Crystal record: BaCuNiAs2 (I-4m2)

The starting structure is that of BaCu2As2 (I4/mmm), with 1/2 of the Cu replaced by Ni in one ordered arrangement.

Method
The geometry is from PBE (Quantum ESPRESSO, 45 Ry cutoff) under symmetry constraints. Values from the machine-learned potential PET-OMat-S follow a separate relaxation.

Computing times, on virtual CPUs of a shared server
Method | k-points | One run
PBE (Quantum ESPRESSO) | 9×9×9 | 1.9 min on 8 CPUs
PET-OMat-S | n/a | under 1 s on 1 CPU
One run is the wall time to compute the 5-atom cell from scratch, at fixed geometry with those k-points, plus any analysis of its bands, orbitals and charges, which differs between methods.

The density of states is a broadened average over interpolated bands, and can be 20% or more from the value at the Fermi level itself. The properties listed below are for a state with no moment on Ni.

Structure
The crystal is tetragonal (I-4m2). Its primitive cell in JSON:
{"lattice_angstrom": [[-4.2024, 0.0, 0.0], [0.0, 4.2024, 0.0], [2.1012, -2.1012, -5.8635]], "species": ["Ni", "Cu", "As", "As", "Ba"], "fractional": [[0.25, 0.75, 0.5], [0.75, 0.25, 0.5], [0.3533, 0.3533, 0.7065], [0.6467, 0.6467, 0.2935], [0.0, 0.0, 0.0]]}

Properties
Formation energy (eV/atom): PBE gives −0.566, PET-OMat-S gives −0.555
Volume per atom (Å³): PBE gives 20.71, PET-OMat-S gives 20.73
Density of states at E_F (states/eV per atom): PBE gives 0.59

It has no band gap in PBE, and the states at the Fermi level are mainly As p and Ni d.

Stability
At 0 K, local-orbital PBE in the program SIESTA finds no imaginary vibration at the zone centre, though PET-OMat-S finds almost no stiffness against one strain.